HfZrAu3In3 (Fmm2)

HfZrAu3In3 was built from Zr2Au3In3 (P-4m2; itself made from ZrHg3 by substitution) by replacing 50% of the Zr by Hf in an ordered pattern.

The DFT code relaxed the cell in PBE, with the DFT code's soft PAW datasets, plane waves to 420 eV, Gaussian smearing of 0.1 eV. A copy was also relaxed with the machine-learned potential PET-MAD-S 1.6 and r2SCAN.

Computing times, on virtual CPUs of a shared Intel Xeon (Granite Rapids) server
Method | k-points | One run
PBE | 5×5×5 | 3.2 min on 2 CPUs
r2SCAN | 5×5×5 | 3.6 min on 2 CPUs
PET-MAD-S 1.6 | n/a | under 1 s on 1 CPU
One run is the wall time to compute the 16-atom cell from scratch, at fixed geometry with those k-points, plus any analysis of its bands, orbitals and charges, which differs between methods.

The density of states is a broadened average over interpolated bands, and can be 20% or more from the value at the Fermi level itself.

{"space_group": "Fmm2 (No. 42)", "abc_angstrom": [8.597, 8.6, 17.667], "angles": [90, 90, 90], "sites": [["Hf", "4a", 0, 0, 0.9997], ["Zr", "4a", 0, 0, 0.5003], ["Hf", "4a", 0, 0, 0.2506], ["Zr", "4a", 0, 0, 0.7495], ["In", "8c", 0, 0.2519, 0.1276], ["In", "8b", 0.25, 0.25, 0.5], ["In", "8d", 0.2508, 0, 0.3724], ["Au", "8d", 0.2431, 0, 0.1289], ["Au", "8c", 0, 0.2497, 0.3711], ["Au", "8b", 0.25, 0.25, 0.25]]}

At 0 K, PET-MAD-S 1.6 finds no imaginary vibration in a supercell of 64 atoms.

Method | Formation energy (eV/atom) | Volume per atom (Å³) | Bulk modulus (GPa) | Density of states within 0.4 eV of E_F (states/eV per atom)
PBE | −0.306 | 20.41 | n/a | 0.62
PET-MAD-S 1.6 | −0.347 | 19.80 | 104 | n/a
r2SCAN | −0.362 | 19.91 | n/a | 0.56

It has no band gap in PBE, and the states at the Fermi level are mainly Zr d and Hf d.